Tetragonal Zr4NO from first principles

The starting structure is a calculated one from the Alexandria database (agm003743951).

Method
The geometry is from PBEsol (Quantum ESPRESSO, 40 Ry cutoff) under symmetry constraints. Single-point runs followed with r2SCAN (VASP). Values from the machine-learned potential SevenNet-0 follow a separate relaxation.

Computing times, on virtual CPUs of a shared Intel Xeon server
Method | k-points | One run
PBEsol (Quantum ESPRESSO) | 6×6×6 | 2.1 min on 4 CPUs
r2SCAN (VASP) | 6×6×6 | not given
SevenNet-0 | n/a | under 1 s on 1 CPU
One run is the wall time to compute the 12-atom cell from scratch, at fixed geometry with those k-points, plus any analysis of its bands, orbitals and charges, which differs between methods.

The density of states is a broadened average over interpolated bands, and can be 20% or more from the value at the Fermi level itself.

Structure
data_Zr4NO
_symmetry_space_group_name_H-M 'I41md'
_symmetry_Int_Tables_number 109
_cell_length_a 7.583
_cell_length_b 7.583
_cell_length_c 6.525
_cell_angle_alpha 90
_cell_angle_beta 90
_cell_angle_gamma 90
loop_
_atom_site_label
_atom_site_fract_x
_atom_site_fract_y
_atom_site_fract_z
N1 0 0 0.995
O1 0 0 0.4968
Zr1 0.2933 0 0.4995
Zr2 0 0.2073 0.2428

Properties
Formation energy (eV/atom): PBEsol gives −1.663, SevenNet-0 gives −1.460
Volume per atom (Å³): PBEsol gives 15.63, SevenNet-0 gives 16.44
Density of states within 0.4 eV of E_F (states/eV per atom): PBEsol gives 0.49, r2SCAN gives 0.44

It has no band gap in PBEsol, and the states at the Fermi level are mainly Zr d.

Stability
At 0 K, SevenNet-0 finds a vibration that is very soft or unstable.